Computed properties of SrZn2YTe4 (P2/m)

SrZn2YTe4 was derived from SrCa2YTe4 (P2/m) by replacing Ca by Zn.

r2SCAN: meta-GGA DFT, gave the structure
PBEsol: plane-wave DFT, relaxed for itself
MACE-MPA-0: machine-learned potential, relaxed for itself

Computing times, on virtual CPUs of a shared AMD EPYC server
Method | k-points | One run
r2SCAN | 5×8×5 | 2 min on 1 CPU
PBEsol | 5×8×5 | 73 s on 1 CPU
r2SCAN+SOC | 5×8×5 | 2 min on 2 CPUs
HSE06 | 4×7×4 | 70 s on 4 CPUs
MACE-MPA-0 | n/a | under 1 s on 1 CPU
One run is the wall time to compute the 8-atom cell from scratch, at fixed geometry with those k-points, plus any analysis of its bands, orbitals and charges, which differs between methods.

A machine-learned potential finds that this structure, once disturbed, distorts and gains at least 43 meV per atom. The density of states is a broadened average over interpolated bands, and can be 20% or more from the value at the Fermi level itself.

{"space_group": "P2/m (No. 10)", "abc_angstrom": [7.661, 4.232, 7.862], "angles": [90, 110.81, 90], "sites": [["Zn", "1e", 0.5, 0.5, 0], ["Zn", "1g", 0.5, 0, 0.5], ["Sr", "1a", 0, 0, 0], ["Y", "1f", 0, 0.5, 0.5], ["Te", "2m", 0.733, 0, 0.2497], ["Te", "2n", 0.2759, 0.5, 0.2898]]}

At 0 K, PBEsol finds a vibration that is very soft or unstable.

Formation energy (eV/atom): r2SCAN gives −0.953, PBEsol gives −0.781, MACE-MPA-0 gives −0.851
Volume per atom (Å³): r2SCAN gives 29.78, PBEsol gives 28.17, MACE-MPA-0 gives 30.34
Bulk modulus (GPa): r2SCAN gives 38, PBEsol gives 43
Density of states at E_F (states/eV per atom): r2SCAN gives 0.45, PBEsol gives 0.48
Shear modulus (GPa): r2SCAN gives 11, PBEsol gives 17
Debye temperature from elasticity (K): r2SCAN gives 153, PBEsol gives 182

It has no band gap in r2SCAN, and the states at the Fermi level are mainly Zn s and Y d. It has none in HSE06 either.